Relaxed structures from a DFT study of Mn on Hf's site in HfO2 (P21/c)

They can include metastable forms and reference structures, such as a clean host or a free molecule. Learned potentials proposed many of the starting structures, and made any amorphous part.

A periodic cell (Hf47MnO96, charge +1, atomic moments summing to 2.1 μB), relaxed in r2SCAN:
144
Lattice="-4.249 10.3634 -5.2171 -4.249 -10.3634 -5.2171 -6.8419 0 10.4537" pbc="T T T"
Mn -7.5 0.108 -8.638
O -9.073 1.263 -8.04
O -8.585 -1.289 -7.701
O -6.852 -4.311 -7.006
O -6.858 0.836 -7.038
Hf -10.243 -0.212 -6.747
Hf -8.017 -2.808 -6.274
Hf -8.039 2.387 -6.315
O -6.307 -1.713 -5.991
O -6.319 3.453 -6.02
O -4.677 -8.92 -5.525
O -9.597 1.274 -5.366
O -4.491 -3.912 -5.324
O -4.495 1.26 -5.33
O -4.478 6.494 -5.329
O -9.117 -1.249 -5.097
O -7.287 -3.461 -4.395
O -7.279 1.703 -4.438
O -7.268 6.917 -4.397
Hf -5.573 -7.548 -4.1
Hf -10.688 -2.372 -4.123
Hf -5.572 -2.374 -4.107
Hf -5.581 2.816 -4.124
Hf -5.538 8.049 -4.127
Hf -8.477 -4.961 -3.674
Hf -3.363 -4.963 -3.682
Hf -8.461 0.219 -3.689
Hf -3.356 0.223 -3.686
Hf -8.46 5.417 -3.678
Hf -3.357 5.412 -3.679
O -6.765 -6.049 -3.392
O -11.87 -0.883 -3.392
O -6.751 -0.871 -3.394
O -6.752 4.313 -3.401
O -4.919 -3.85 -2.706
O -10.045 -3.843 -2.705
O -10.032 1.335 -2.728
O -4.926 1.341 -2.717
O -4.912 6.56 -2.707
O -4.469 -6.528 -2.469
O -9.551 -1.331 -2.48
O -4.436 -1.333 -2.476
O -9.559 3.851 -2.462
O -4.44 3.862 -2.477
O -7.731 -4.301 -1.786
O -2.608 -4.309 -1.792
O -12.826 0.889 -1.816
O -7.724 0.882 -1.799
O -2.618 0.881 -1.812
O -7.721 6.062 -1.794
Hf -6.02 -5.386 -1.502
Hf -11.121 -0.214 -1.514
Hf -6.013 -0.218 -1.508
Hf -6.012 4.974 -1.508
Hf -8.904 -2.801 -1.066
Hf -3.779 -2.805 -1.058
Hf -8.905 2.373 -1.07
Hf -3.806 2.373 -1.071
Hf -8.9 7.556 -1.07
O -7.194 -6.882 -0.777
O -12.298 -1.702 -0.769
O -7.187 -1.716 -0.782
O -2.045 -1.72 -0.795
O -7.197 3.476 -0.783
O -2.075 3.473 -0.786
O -7.18 8.655 -0.794
O -10.485 -3.911 -0.091
O -5.347 -3.918 -0.096
O -10.494 1.257 -0.099
O -5.362 1.261 -0.106
O -10.467 6.425 -0.099
O -5.349 6.44 -0.1
O -9.991 -6.429 0.131
O -4.864 -6.435 0.132
O -9.987 -1.252 0.137
O -4.867 -1.252 0.134
O -4.879 3.927 0.131
O -10.031 3.904 0.161
O -8.147 -8.656 0.799
O -8.156 -3.468 0.825
O -13.275 -3.441 0.835
O -13.491 1.54 0.847
O -8.166 1.72 0.816
O -3.049 1.724 0.812
O -8.157 6.899 0.816
Hf -6.438 -7.551 1.095
Hf -11.556 -2.375 1.098
Hf -6.44 -2.372 1.106
Hf -11.587 2.787 1.131
Hf -6.448 2.813 1.101
Hf -9.331 -4.965 1.543
Hf -9.334 0.218 1.533
Hf -4.218 0.223 1.538
Hf -9.34 5.401 1.541
O -7.625 -0.871 1.823
O -2.498 -0.88 1.836
O -7.63 4.31 1.829
O -7.633 -6.081 1.85
O -12.775 -0.869 1.864
O -12.768 4.262 1.856
O -5.797 -3.852 2.515
O -10.897 -3.85 2.514
O -10.93 1.318 2.507
O -5.784 1.334 2.502
O -10.91 6.506 2.51
O -10.426 -6.527 2.748
O -10.444 -1.34 2.741
O -5.309 -1.331 2.746
O -10.44 3.834 2.74
O -5.315 3.853 2.742
O -10.425 9.019 2.759
O -8.596 -4.33 3.442
O -8.608 0.87 3.427
O -3.445 0.898 3.408
O -8.6 6.074 3.433
Hf -11.971 -5.389 3.721
Hf -6.885 -5.417 3.727
Hf -11.945 -0.237 3.745
Hf -6.879 -0.216 3.708
Hf -11.985 4.978 3.725
Hf -6.877 4.975 3.709
Hf -9.772 -8.013 4.125
Hf -4.651 2.376 4.141
Hf -9.758 -2.819 4.157
Hf -9.767 2.38 4.153
Hf -9.75 7.576 4.157
O -8.052 -1.725 4.431
O -8.06 3.474 4.431
O -8.091 -6.931 4.498
O -6.219 1.26 5.103
O -10.86 -6.414 5.371
O -10.836 -1.258 5.364
O -5.744 -1.26 5.353
O -10.862 3.95 5.359
O -10.856 9.332 5.427
O -9.014 -3.483 6.04
O -9.026 1.724 6.036
Hf -7.304 -2.382 6.321
Hf -7.312 2.817 6.312
Hf -5.075 0.214 6.739
O -8.489 -0.884 7.042
O -8.484 4.317 7.048
O -6.645 1.324 7.693
Hf -7.746 -0.228 8.914

A periodic cell (Hf47MnO96, charge -1, atomic moments summing to 3.9 μB), relaxed in r2SCAN:
144
Lattice="-4.249 10.3634 -5.2171 -4.249 -10.3634 -5.2171 -6.8419 0 10.4537" pbc="T T T"
Mn -7.49 0.143 -8.703
O -9.089 1.26 -7.991
O -8.739 -1.418 -7.655
O -6.853 -4.312 -7.026
O -6.829 0.854 -6.993
Hf -10.234 -0.233 -6.754
Hf -8.036 -2.827 -6.294
Hf -8.029 2.356 -6.33
O -6.313 -1.73 -6.015
O -6.314 3.451 -6.032
O -4.6 -8.983 -5.477
O -9.597 1.258 -5.355
O -4.49 -3.917 -5.338
O -4.482 1.255 -5.335
O -4.485 6.447 -5.334
O -9.12 -1.258 -5.075
O -7.287 -3.468 -4.392
O -7.291 1.713 -4.42
O -7.281 6.906 -4.407
Hf -5.526 -7.611 -4.157
Hf -10.686 -2.38 -4.122
Hf -5.572 -2.378 -4.128
Hf -5.577 2.802 -4.136
Hf -5.54 8.025 -4.121
Hf -8.448 -4.983 -3.682
Hf -3.354 -4.964 -3.696
Hf -8.465 0.216 -3.691
Hf -3.345 0.217 -3.686
Hf -8.459 5.407 -3.698
Hf -3.355 5.396 -3.693
O -6.741 -6.072 -3.408
O -11.858 -0.882 -3.399
O -6.75 -0.872 -3.408
O -6.755 4.301 -3.412
O -10.03 -3.852 -2.713
O -4.918 -3.855 -2.724
O -10.032 1.333 -2.728
O -4.934 1.33 -2.729
O -4.925 6.481 -2.73
O -4.436 -6.544 -2.498
O -9.549 -1.339 -2.475
O -4.44 -1.34 -2.488
O -9.549 3.845 -2.489
O -4.441 3.836 -2.492
O -7.722 -4.321 -1.79
O -2.612 -4.313 -1.798
O -12.823 0.866 -1.807
O -7.726 0.869 -1.797
O -2.629 0.865 -1.808
O -7.723 6.049 -1.799
Hf -6 -5.409 -1.533
Hf -11.12 -0.22 -1.511
Hf -6.005 -0.217 -1.521
Hf -6.003 4.963 -1.524
Hf -8.899 -2.814 -1.074
Hf -3.77 -2.804 -1.071
Hf -8.904 2.377 -1.075
Hf -3.782 2.374 -1.081
Hf -8.895 7.552 -1.073
O -7.18 -6.9 -0.798
O -12.288 -1.723 -0.785
O -7.184 -1.724 -0.798
O -2.066 -1.706 -0.796
O -7.185 3.459 -0.798
O -2.098 3.491 -0.798
O -7.185 8.644 -0.789
O -10.474 -3.923 -0.099
O -5.351 -3.926 -0.114
O -10.463 1.251 -0.11
O -5.359 1.257 -0.114
O -10.468 6.438 -0.104
O -5.352 6.43 -0.109
O -9.981 -6.436 0.126
O -4.864 -6.44 0.112
O -9.981 -1.26 0.134
O -4.876 -1.255 0.123
O -9.981 3.923 0.127
O -4.878 3.922 0.123
O -8.146 -8.648 0.801
O -13.272 -3.453 0.832
O -8.157 -3.465 0.816
O -13.295 1.745 0.813
O -8.154 1.718 0.813
O -3.042 1.718 0.806
O -8.156 6.894 0.814
Hf -6.432 -7.553 1.084
Hf -11.563 -2.37 1.099
Hf -6.437 -2.378 1.092
Hf -11.607 2.784 1.088
Hf -6.442 2.81 1.092
Hf -9.334 -4.973 1.543
Hf -9.333 0.22 1.533
Hf -4.215 0.219 1.527
Hf -9.344 5.395 1.541
O -7.61 -6.054 1.811
O -12.737 -0.851 1.833
O -7.615 -0.873 1.812
O -2.517 -0.878 1.812
O -12.722 4.331 1.821
O -7.62 4.312 1.817
O -10.896 -3.846 2.505
O -5.782 -3.847 2.498
O -10.893 1.329 2.506
O -5.785 1.333 2.494
O -10.905 6.525 2.51
O -10.419 -6.523 2.74
O -10.421 -1.34 2.736
O -5.306 -1.336 2.737
O -5.307 3.844 2.734
O -10.419 3.85 2.749
O -10.409 9.035 2.745
O -8.585 -4.313 3.428
O -8.586 0.87 3.424
O -3.46 0.879 3.406
O -8.597 6.061 3.433
Hf -11.982 -5.408 3.715
Hf -6.866 -5.407 3.71
Hf -11.964 -0.227 3.724
Hf -6.87 -0.22 3.702
Hf -11.982 4.967 3.712
Hf -6.881 4.971 3.703
Hf -9.762 -2.815 4.149
Hf -9.764 2.376 4.144
Hf -4.643 2.37 4.132
Hf -9.766 -8.027 4.177
Hf -9.777 7.585 4.165
O -8.044 -6.896 4.42
O -8.049 -1.719 4.426
O -8.045 3.46 4.422
O -6.209 1.257 5.093
O -10.848 -6.412 5.349
O -5.737 -1.259 5.346
O -10.841 -1.258 5.355
O -10.851 3.926 5.354
O -10.854 9.159 5.378
O -9.022 -3.458 6.039
O -9.016 1.722 6.036
Hf -7.307 -2.365 6.326
Hf -7.295 2.807 6.318
Hf -5.074 0.217 6.745
O -8.476 -0.869 7.043
O -8.478 4.307 7.035
O -6.63 1.319 7.68
Hf -7.716 -0.188 8.961

A periodic cell (Hf47MnO96, charge -2, atomic moments summing to 4.8 μB), relaxed in r2SCAN:
144
Lattice="-4.249 10.3634 -5.2171 -4.249 -10.3634 -5.2171 -6.8419 0 10.4537" pbc="T T T"
Mn -7.553 0.169 -8.915
O -8.763 -1.416 -7.678
O -6.859 -4.314 -7.029
O -6.842 0.881 -6.924
Hf -10.222 -0.206 -6.765
Hf -8.046 -2.814 -6.314
Hf -8.036 2.338 -6.323
O -6.324 -1.742 -6.016
O -6.32 3.469 -6.019
O -4.579 -9.033 -5.427
O -4.492 -3.923 -5.337
O -9.608 1.246 -5.298
O -4.477 1.26 -5.329
O -4.494 6.418 -5.339
O -9.115 -1.259 -5.084
O -7.295 -3.468 -4.399
O -7.311 1.742 -4.376
O -7.292 6.905 -4.412
Hf -5.533 -7.611 -4.125
Hf -10.685 -2.374 -4.134
Hf -5.578 -2.375 -4.137
Hf -5.579 2.8 -4.139
Hf -5.553 8.016 -4.136
Hf -8.45 -4.98 -3.689
Hf -3.356 -4.965 -3.697
Hf -8.473 0.221 -3.686
Hf -3.356 0.215 -3.699
Hf -8.46 5.403 -3.699
Hf -3.354 5.396 -3.701
O -6.741 -6.071 -3.407
O -11.854 -0.873 -3.406
O -6.754 -0.868 -3.413
O -6.75 4.311 -3.413
O -5.018 -8.988 -2.652
O -10.028 -3.853 -2.725
O -4.926 -3.848 -2.727
O -10.039 1.335 -2.706
O -4.936 1.326 -2.728
O -4.927 6.477 -2.741
O -4.411 -6.506 -2.496
O -9.553 -1.341 -2.48
O -4.447 -1.338 -2.493
O -9.547 3.844 -2.488
O -4.442 3.831 -2.493
O -7.721 -4.324 -1.796
O -2.61 -4.304 -1.805
O -12.832 0.858 -1.799
O -7.734 0.86 -1.785
O -2.627 0.865 -1.812
O -7.724 6.047 -1.798
Hf -5.995 -5.414 -1.532
Hf -11.124 -0.227 -1.506
Hf -6.008 -0.218 -1.523
Hf -6.002 4.961 -1.529
Hf -8.901 -2.82 -1.08
Hf -3.784 -2.807 -1.081
Hf -8.907 2.373 -1.07
Hf -3.777 2.369 -1.083
Hf -8.887 7.559 -1.075
O -7.179 -6.91 -0.801
O -12.286 -1.737 -0.801
O -7.183 -1.731 -0.806
O -2.111 -1.694 -0.805
O -7.183 3.454 -0.804
O -2.091 3.479 -0.803
O -7.182 8.644 -0.795
O -10.449 -3.947 -0.115
O -5.36 -3.927 -0.117
O -10.465 1.247 -0.104
O -5.363 1.255 -0.118
O -10.464 6.44 -0.105
O -5.355 6.433 -0.119
O -9.98 -6.448 0.131
O -4.878 -6.433 0.12
O -9.973 -1.264 0.125
O -4.884 -1.255 0.119
O -9.975 3.927 0.124
O -4.877 3.924 0.119
O -8.153 -8.64 0.813
O -13.269 -3.47 0.815
O -8.156 -3.462 0.816
O -8.157 1.719 0.817
O -3.057 1.726 0.81
O -13.274 1.789 0.799
O -8.155 6.897 0.815
Hf -6.431 -7.557 1.09
Hf -11.553 -2.365 1.111
Hf -6.439 -2.378 1.089
Hf -11.594 2.792 1.086
Hf -6.441 2.806 1.087
Hf -9.333 -4.973 1.54
Hf -9.341 0.21 1.543
Hf -4.218 0.218 1.527
Hf -9.339 5.395 1.542
O -7.605 -6.046 1.805
O -12.635 -0.901 1.845
O -7.604 -0.865 1.804
O -2.52 -0.868 1.797
O -12.713 4.342 1.811
O -7.614 4.309 1.808
O -10.897 -3.851 2.507
O -5.779 -3.847 2.494
O -10.886 1.34 2.509
O -5.794 1.335 2.493
O -10.899 6.527 2.507
O -10.416 -6.521 2.742
O -5.305 -1.341 2.73
O -5.304 3.84 2.733
O -10.414 3.853 2.75
O -10.404 9.033 2.716
O -10.347 -1.341 2.75
O -8.581 -4.307 3.423
O -3.498 0.849 3.425
O -8.576 0.873 3.426
O -8.59 6.045 3.426
Hf -11.986 -5.411 3.716
Hf -6.864 -5.399 3.704
Hf -12.025 -0.22 3.685
Hf -6.866 -0.22 3.699
Hf -11.987 4.959 3.712
Hf -6.877 4.963 3.701
Hf -9.764 -2.804 4.146
Hf -9.769 2.368 4.146
Hf -4.644 2.366 4.136
Hf -9.762 -8.018 4.181
Hf -9.782 7.577 4.158
O -8.032 -6.893 4.4
O -8.036 -1.722 4.424
O -8.041 3.455 4.424
O -6.211 1.254 5.1
O -10.849 -6.422 5.348
O -5.728 -1.256 5.337
O -10.892 9.057 5.28
O -10.854 -1.26 5.353
O -10.84 3.917 5.353
O -9.02 -3.453 6.039
O -9.009 1.714 6.036
Hf -7.302 -2.366 6.317
Hf -7.296 2.803 6.321
Hf -5.077 0.215 6.747
O -8.48 -0.871 7.035
O -8.478 4.302 7.037
O -6.637 1.321 7.695
Hf -7.723 -0.209 8.945

A periodic cell (Hf47MnO96, atomic moments summing to 2.9 μB), relaxed in r2SCAN:
144
Lattice="-4.249 10.3634 -5.2171 -4.249 -10.3634 -5.2171 -6.8419 0 10.4537" pbc="T T T"
Mn -7.474 0.138 -8.67
O -9.069 1.271 -8.008
O -8.59 -1.288 -7.709
O -6.849 -4.29 -7.029
O -6.85 0.835 -7.046
Hf -10.237 -0.213 -6.752
Hf -8.015 -2.805 -6.288
Hf -8.045 2.382 -6.325
O -6.304 -1.711 -6
O -6.317 3.444 -6.033
O -4.646 -8.947 -5.508
O -9.601 1.269 -5.36
O -4.493 -3.917 -5.331
O -4.492 1.256 -5.335
O -4.481 6.475 -5.33
O -9.117 -1.25 -5.101
O -7.283 -3.463 -4.403
O -7.28 1.697 -4.447
O -7.269 6.918 -4.402
Hf -5.544 -7.596 -4.158
Hf -10.686 -2.379 -4.128
Hf -5.568 -2.376 -4.116
Hf -5.582 2.812 -4.131
Hf -5.523 8.055 -4.135
Hf -8.455 -4.975 -3.683
Hf -3.363 -4.965 -3.688
Hf -8.462 0.217 -3.691
Hf -3.349 0.222 -3.682
Hf -8.461 5.419 -3.688
Hf -3.359 5.413 -3.685
O -6.752 -6.066 -3.399
O -11.862 -0.884 -3.398
O -6.752 -0.874 -3.4
O -6.758 4.309 -3.41
O -10.037 -3.85 -2.712
O -4.917 -3.85 -2.713
O -10.034 1.331 -2.728
O -4.939 1.343 -2.727
O -4.917 6.56 -2.713
O -4.452 -6.533 -2.488
O -9.547 -1.337 -2.484
O -4.438 -1.334 -2.481
O -9.561 3.847 -2.471
O -4.447 3.865 -2.487
O -7.724 -4.307 -1.793
O -2.608 -4.312 -1.794
O -12.836 0.865 -1.8
O -7.726 0.878 -1.802
O -2.638 0.876 -1.813
O -7.723 6.057 -1.8
Hf -6.011 -5.401 -1.524
Hf -11.124 -0.218 -1.515
Hf -6.009 -0.215 -1.514
Hf -6.01 4.973 -1.515
Hf -8.9 -2.808 -1.072
Hf -3.764 -2.8 -1.061
Hf -8.909 2.374 -1.07
Hf -3.792 2.383 -1.077
Hf -8.902 7.55 -1.071
O -7.191 -6.886 -0.779
O -12.287 -1.72 -0.78
O -7.185 -1.72 -0.788
O -2.041 -1.704 -0.793
O -7.198 3.472 -0.791
O -2.121 3.518 -0.789
O -7.177 8.648 -0.8
O -10.482 -3.917 -0.096
O -5.344 -3.922 -0.106
O -10.482 1.248 -0.1
O -5.363 1.26 -0.11
O -10.47 6.422 -0.1
O -5.344 6.44 -0.109
O -9.989 -6.433 0.131
O -4.863 -6.439 0.121
O -9.982 -1.26 0.135
O -4.869 -1.254 0.131
O -4.889 3.927 0.128
O -10.023 3.899 0.151
O -8.147 -8.655 0.801
O -8.156 -3.475 0.821
O -13.272 -3.447 0.829
O -8.16 1.714 0.813
O -3.047 1.716 0.804
O -8.156 6.893 0.813
O -13.387 1.574 0.883
Hf -6.439 -7.552 1.093
Hf -11.557 -2.384 1.093
Hf -6.438 -2.38 1.099
Hf -11.617 2.76 1.122
Hf -6.445 2.811 1.096
Hf -9.335 -4.975 1.547
Hf -9.33 0.216 1.531
Hf -4.215 0.22 1.531
Hf -9.35 5.393 1.538
O -7.632 -6.082 1.848
O -12.763 -0.86 1.85
O -7.621 -0.878 1.82
O -2.492 -0.875 1.829
O -12.756 4.281 1.844
O -7.631 4.308 1.822
O -10.894 -3.852 2.508
O -5.797 -3.855 2.51
O -10.909 1.313 2.512
O -5.78 1.329 2.496
O -10.911 6.511 2.51
O -10.436 -6.536 2.748
O -10.44 -1.345 2.738
O -5.306 -1.336 2.742
O -10.438 3.832 2.742
O -5.313 3.848 2.738
O -10.421 9.027 2.756
O -8.597 -4.335 3.446
O -8.597 0.867 3.425
O -3.447 0.892 3.406
O -8.603 6.067 3.43
Hf -11.99 -5.404 3.721
Hf -6.891 -5.435 3.735
Hf -11.937 -0.237 3.741
Hf -6.875 -0.222 3.707
Hf -11.984 4.971 3.718
Hf -6.881 4.974 3.702
Hf -9.764 2.377 4.149
Hf -4.647 2.374 4.137
Hf -9.817 -8.044 4.157
Hf -9.761 -2.824 4.157
Hf -9.764 7.585 4.158
O -8.052 -1.727 4.429
O -8.053 3.466 4.424
O -8.094 -6.943 4.488
O -6.213 1.257 5.092
O -10.854 -6.416 5.36
O -10.833 -1.26 5.36
O -5.743 -1.264 5.351
O -10.861 3.941 5.355
O -10.828 9.254 5.412
O -9.02 -3.472 6.044
O -9.026 1.727 6.035
Hf -7.312 -2.368 6.332
Hf -7.306 2.811 6.315
Hf -5.074 0.212 6.742
O -8.482 -0.867 7.043
O -8.486 4.317 7.037
O -6.632 1.315 7.672
Hf -7.726 -0.171 8.951

A periodic cell (Hf23MnO48, charge +1, atomic moments summing to 2.1 μB), relaxed in r2SCAN:
72
Lattice="5.9776 -5.1817 -5.2301 5.9776 5.1817 -5.2301 3.3847 0 10.4407" pbc="T T T"
O 8.506 0.894 -7.047
Hf 10.209 -0.225 -6.772
Hf 7.305 -2.818 -6.339
Hf 7.338 2.399 -6.332
O 8.994 -1.741 -5.999
O 10.839 1.275 -5.4
O 11.296 -1.276 -5.127
O 6.207 -1.209 -5.107
O 6.221 4.149 -5.071
O 7.867 -3.606 -4.401
O 8.051 1.739 -4.437
Hf 9.767 2.806 -4.17
Hf 9.719 -2.414 -4.133
Hf 6.872 0.241 -3.711
Hf 11.983 0.2 -3.746
O 8.555 -0.909 -3.426
O 5.397 -3.909 -2.829
O 10.416 1.313 -2.781
O 5.314 1.383 -2.735
O 10.883 -1.363 -2.53
O 5.767 -1.325 -2.499
O 5.897 3.901 -2.508
O 7.628 -4.342 -1.86
O 12.723 0.869 -1.873
O 2.51 0.895 -1.836
O 7.626 0.873 -1.827
Hf 9.335 -0.23 -1.554
Hf 14.444 -0.229 -1.585
Hf 4.218 -0.195 -1.53
Hf 6.434 -2.797 -1.131
Hf 6.464 2.374 -1.088
O 3.054 -1.695 -0.803
O 8.158 -1.738 -0.834
O 8.17 3.469 -0.804
O 9.992 1.25 -0.153
O 4.862 1.256 -0.121
O 5.377 -1.268 0.103
O 10.47 -1.261 0.096
O 7.2 -3.509 0.727
O 7.199 1.696 0.779
O 12.296 1.713 0.783
Hf 8.895 -2.379 1.056
Hf 8.919 2.798 1.064
Hf 6.017 0.208 1.505
Hf 11.129 0.211 1.505
O 2.57 -0.859 1.823
O 7.721 -0.897 1.805
O 12.834 -0.902 1.836
Mn 1.023 0.127 1.779
O 7.709 4.271 1.794
O 9.56 -3.852 2.441
O 4.431 1.304 2.478
O 9.566 1.317 2.467
O 4.901 -1.356 2.71
O 10.046 -1.339 2.718
O 10.038 3.838 2.707
O 6.758 0.86 3.4
Hf 3.406 -0.238 3.709
Hf 8.494 -0.199 3.68
Hf 5.578 -2.839 4.119
Hf 5.593 2.375 4.126
O 7.311 -1.735 4.407
O 7.311 3.473 4.408
O 8.923 -3.749 4.9
O 4.028 1.252 5.08
O 9.141 1.328 5.076
O 4.515 -1.258 5.322
O 6.353 1.736 6.002
Hf 8.043 -2.365 6.319
Hf 8.085 2.874 6.282
Hf 5.17 0.238 6.72
O 6.858 -0.868 7.02

A periodic cell (Hf23MnO48, charge +3), relaxed in HSE06:
72
Lattice="5.9776 -5.1817 -5.2301 5.9776 5.1817 -5.2301 3.3847 0 10.4407" pbc="T T T"
O 8.574 0.9 -7.097
Hf 10.226 -0.298 -6.77
Hf 7.4 2.301 -6.385
O 8.984 -1.77 -5.933
O 10.823 1.276 -5.405
O 6.212 -1.194 -5.157
O 11.335 -1.264 -5.118
O 6.221 4.634 -4.668
O 8.043 1.748 -4.421
O 7.719 -3.75 -4.26
Hf 9.822 2.709 -4.202
Hf 9.874 -2.341 -4.121
Hf 12.007 0.225 -3.758
Hf 6.881 0.199 -3.708
O 8.572 -0.959 -3.421
O 5.499 -3.993 -2.84
O 10.408 1.286 -2.781
O 5.31 1.281 -2.73
O 5.759 -1.387 -2.537
O 10.951 -1.358 -2.532
O 5.823 3.786 -2.454
O 12.699 0.927 -1.906
O 7.554 -4.455 -1.79
O 7.628 0.824 -1.826
O 2.494 0.908 -1.781
Hf 9.353 -0.226 -1.557
Hf 14.398 -0.099 -1.611
Hf 4.205 -0.215 -1.534
Hf 6.439 -2.783 -1.137
Hf 6.487 2.326 -1.093
O 8.183 -1.776 -0.87
O 8.193 3.431 -0.816
O 2.977 -1.634 -0.689
O 4.853 1.25 -0.103
O 9.995 1.257 -0.146
O 5.369 -1.285 0.08
O 10.483 -1.256 0.071
O 7.195 -3.486 0.717
O 12.338 1.665 0.731
O 7.176 1.708 0.804
Hf 8.882 -2.363 1.03
Hf 8.887 2.784 1.102
Hf 5.986 0.208 1.504
Hf 11.136 0.205 1.468
Mn 1.106 0.173 1.742
O 7.685 -0.895 1.808
O 7.734 4.326 1.782
O 12.793 -0.965 1.88
O 2.381 -0.845 1.872
O 9.578 -3.839 2.38
O 4.344 1.292 2.468
O 9.599 1.308 2.459
O 4.785 -1.344 2.683
O 10.009 -1.313 2.668
O 10.007 3.856 2.855
O 6.732 0.914 3.371
Hf 8.439 -0.176 3.669
Hf 3.419 -0.212 3.811
Hf 10.624 -2.743 3.987
Hf 5.559 -2.799 4.131
Hf 5.639 2.413 4.154
O 7.217 -1.622 4.445
O 7.423 3.522 4.496
O 8.987 -3.688 4.818
O 4.077 1.267 5.083
O 9.166 1.386 5.076
O 4.483 -1.263 5.384
O 6.361 1.705 6.032
Hf 8.049 -2.389 6.244
Hf 8.018 2.779 6.364
Hf 5.174 0.2 6.766
O 6.821 -0.943 7.087

A periodic cell (Hf23MnO48, charge +1, net moment 4 μB), relaxed in HSE06:
72
Lattice="5.9776 -5.1817 -5.2301 5.9776 5.1817 -5.2301 3.3847 0 10.4407" pbc="T T T"
O 8.515 0.888 -7.046
Hf 10.213 -0.239 -6.765
Hf 7.32 -2.828 -6.324
Hf 7.346 2.373 -6.332
O 8.994 -1.752 -5.982
O 10.847 1.261 -5.397
O 11.292 -1.29 -5.12
O 6.195 -1.225 -5.098
O 6.196 4.203 -5.034
O 7.827 -3.626 -4.395
O 8.052 1.722 -4.434
Hf 9.761 2.803 -4.156
Hf 9.721 -2.426 -4.119
Hf 6.871 0.228 -3.702
Hf 11.976 0.192 -3.737
O 8.551 -0.924 -3.415
O 5.408 -3.932 -2.845
O 10.414 1.303 -2.768
O 5.317 1.375 -2.721
O 10.881 -1.371 -2.525
O 5.761 -1.34 -2.486
O 5.899 3.898 -2.495
O 7.621 -4.353 -1.863
O 12.721 0.861 -1.864
O 2.515 0.889 -1.827
O 7.621 0.857 -1.82
Hf 14.429 -0.257 -1.591
Hf 4.219 -0.201 -1.515
Hf 9.335 -0.237 -1.543
Hf 6.443 -2.807 -1.12
Hf 6.46 2.363 -1.076
O 3.052 -1.705 -0.791
O 8.16 -1.749 -0.82
O 8.172 3.451 -0.799
O 4.856 1.247 -0.099
O 9.99 1.237 -0.136
O 5.369 -1.275 0.112
O 10.467 -1.274 0.102
O 7.201 -3.521 0.738
O 7.2 1.681 0.784
O 12.289 1.705 0.797
Hf 8.895 -2.393 1.073
Hf 8.92 2.779 1.074
Hf 6.016 0.197 1.517
Hf 11.124 0.191 1.512
O 2.557 -0.861 1.824
O 7.716 -0.913 1.822
O 12.831 -0.919 1.849
Mn 1.008 0.117 1.788
O 7.703 4.256 1.794
O 9.562 -3.865 2.465
O 4.426 1.299 2.495
O 9.574 1.303 2.482
O 4.887 -1.362 2.713
O 10.039 -1.347 2.728
O 10.035 3.823 2.722
O 6.751 0.848 3.406
Hf 3.395 -0.244 3.716
Hf 8.485 -0.215 3.695
Hf 5.579 -2.839 4.132
Hf 5.589 2.358 4.137
O 7.306 -1.749 4.422
O 7.317 3.448 4.415
O 8.889 -3.763 4.899
O 4.022 1.242 5.098
O 9.147 1.324 5.088
O 4.511 -1.272 5.335
O 6.35 1.721 6.009
Hf 8.025 -2.363 6.342
Hf 8.087 2.865 6.292
Hf 5.166 0.23 6.73
O 6.853 -0.876 7.041

A periodic cell (Hf23MnO48, net moment 3 μB), relaxed in HSE06:
72
Lattice="5.9776 -5.1817 -5.2301 5.9776 5.1817 -5.2301 3.3847 0 10.4407" pbc="T T T"
O 8.491 0.882 -7.03
Hf 10.189 -0.246 -6.753
Hf 7.256 -2.861 -6.315
Hf 7.307 2.396 -6.31
O 8.985 -1.764 -5.986
O 10.836 1.255 -5.378
O 11.295 -1.289 -5.118
O 6.211 -1.227 -5.113
O 6.246 4.08 -5.04
O 7.916 -3.621 -4.361
O 8.041 1.723 -4.418
Hf 9.756 2.79 -4.158
Hf 9.701 -2.435 -4.131
Hf 6.861 0.219 -3.704
Hf 11.981 0.186 -3.722
O 8.559 -0.908 -3.418
O 5.401 -3.931 -2.799
O 10.4 1.309 -2.762
O 5.314 1.365 -2.725
O 5.781 -1.353 -2.506
O 10.882 -1.366 -2.517
O 5.877 3.889 -2.495
O 7.623 -4.36 -1.86
O 12.707 0.868 -1.859
O 2.507 0.865 -1.819
O 7.613 0.852 -1.81
Hf 4.213 -0.223 -1.539
Hf 9.332 -0.232 -1.539
Hf 14.465 -0.177 -1.528
Hf 6.425 -2.815 -1.127
Hf 6.452 2.364 -1.08
O 8.161 -1.76 -0.835
O 3.052 -1.722 -0.792
O 8.166 3.457 -0.8
O 4.867 1.236 -0.113
O 9.986 1.243 -0.13
O 5.368 -1.284 0.102
O 10.465 -1.266 0.108
O 7.196 -3.518 0.735
O 7.191 1.7 0.789
O 12.299 1.689 0.785
Hf 8.897 -2.396 1.063
Hf 8.904 2.806 1.093
Hf 6.012 0.205 1.506
Hf 11.116 0.203 1.524
O 2.563 -0.861 1.825
O 7.713 -0.906 1.802
O 12.826 -0.909 1.847
Mn 1.021 0.129 1.768
O 7.712 4.286 1.808
O 9.581 -3.876 2.422
O 4.433 1.297 2.485
O 9.563 1.32 2.485
O 4.889 -1.358 2.709
O 10.018 -1.359 2.724
O 10.035 3.84 2.731
O 6.762 0.886 3.379
Hf 3.403 -0.242 3.716
Hf 8.465 -0.223 3.695
Hf 5.582 -2.829 4.136
Hf 5.609 2.377 4.134
O 7.236 -1.668 4.429
O 7.316 3.491 4.431
O 8.967 -3.765 4.912
O 4.035 1.249 5.074
O 9.128 1.298 5.092
O 4.493 -1.267 5.342
O 6.359 1.723 6.004
Hf 8.072 -2.427 6.272
Hf 8.094 2.869 6.294
Hf 5.193 0.216 6.725
O 6.873 -0.897 7.031
